Relaxed structures: In2Al5As5Sb2

In In2Al5As5Sb2, every Sb atom was replaced by P or Bi. Each began in the structure of In2Al5As5Sb2, and the atoms and the lattice relaxed within its symmetry.

In2Al5As5Sb2 (R3m), relaxed in r2SCAN:
{"group": "R3m", "cell": {"a": 4.202, "c": 72.022}, "sites": [["Al", "3a", 0, 0, 0.1437], ["Al", "3a", 0, 0, 0.2881], ["Al", "3a", 0, 0, 0.4325], ["Al", "3a", 0, 0, 0.8549], ["Al", "3a", 0, 0, 0.9993], ["As", "3a", 0, 0, 0.0333], ["As", "3a", 0, 0, 0.178], ["As", "3a", 0, 0, 0.3224], ["As", "3a", 0, 0, 0.4667], ["As", "3a", 0, 0, 0.8889], ["In", "3a", 0, 0, 0.5688], ["In", "3a", 0, 0, 0.7132], ["Sb", "3a", 0, 0, 0.6079], ["Sb", "3a", 0, 0, 0.7523]]}

In2Al5As5Sb2 (R3m), relaxed in PBEsol:
{"group": "R3m", "cell": {"a": 4.194, "c": 71.798}, "sites": [["Al", "3a", 0, 0, 0.0008], ["Al", "3a", 0, 0, 0.1451], ["Al", "3a", 0, 0, 0.5676], ["Al", "3a", 0, 0, 0.7119], ["Al", "3a", 0, 0, 0.8563], ["As", "3a", 0, 0, 0.111], ["As", "3a", 0, 0, 0.5333], ["As", "3a", 0, 0, 0.6776], ["As", "3a", 0, 0, 0.822], ["As", "3a", 0, 0, 0.9667], ["In", "3a", 0, 0, 0.2868], ["In", "3a", 0, 0, 0.4311], ["Sb", "3a", 0, 0, 0.2478], ["Sb", "3a", 0, 0, 0.3921]]}

In2Al5As5P2 (R3m), relaxed in r2SCAN:
{"group": "R3m", "cell": {"a": 4.053, "c": 69.844}, "sites": [["Al", "3a", 0, 0, 0.0008], ["Al", "3a", 0, 0, 0.1441], ["Al", "3a", 0, 0, 0.5709], ["Al", "3a", 0, 0, 0.7142], ["Al", "3a", 0, 0, 0.8575], ["As", "3a", 0, 0, 0.1092], ["As", "3a", 0, 0, 0.5357], ["As", "3a", 0, 0, 0.6789], ["As", "3a", 0, 0, 0.8222], ["As", "3a", 0, 0, 0.9659], ["In", "3a", 0, 0, 0.2843], ["In", "3a", 0, 0, 0.4276], ["P", "3a", 0, 0, 0.2476], ["P", "3a", 0, 0, 0.3909]]}

In2Al5As5P2 (R3m), relaxed in PBEsol:
{"group": "R3m", "cell": {"a": 4.047, "c": 69.67}, "sites": [["Al", "3a", 0, 0, 0.0008], ["Al", "3a", 0, 0, 0.1441], ["Al", "3a", 0, 0, 0.571], ["Al", "3a", 0, 0, 0.7143], ["Al", "3a", 0, 0, 0.8575], ["As", "3a", 0, 0, 0.1091], ["As", "3a", 0, 0, 0.5357], ["As", "3a", 0, 0, 0.679], ["As", "3a", 0, 0, 0.8222], ["As", "3a", 0, 0, 0.9658], ["In", "3a", 0, 0, 0.2842], ["In", "3a", 0, 0, 0.4275], ["P", "3a", 0, 0, 0.2477], ["P", "3a", 0, 0, 0.3909]]}

In2Al5As5Bi2 (R3m), relaxed in PBEsol:
{"group": "R3m", "cell": {"a": 4.23, "c": 72.522}, "sites": [["Al", "3a", 0, 0, 0.0007], ["Al", "3a", 0, 0, 0.1454], ["Al", "3a", 0, 0, 0.5665], ["Al", "3a", 0, 0, 0.7112], ["Al", "3a", 0, 0, 0.8559], ["As", "3a", 0, 0, 0.1116], ["As", "3a", 0, 0, 0.5326], ["As", "3a", 0, 0, 0.6772], ["As", "3a", 0, 0, 0.8219], ["As", "3a", 0, 0, 0.9669], ["Bi", "3a", 0, 0, 0.2479], ["Bi", "3a", 0, 0, 0.3925], ["In", "3a", 0, 0, 0.2875], ["In", "3a", 0, 0, 0.4321]]}
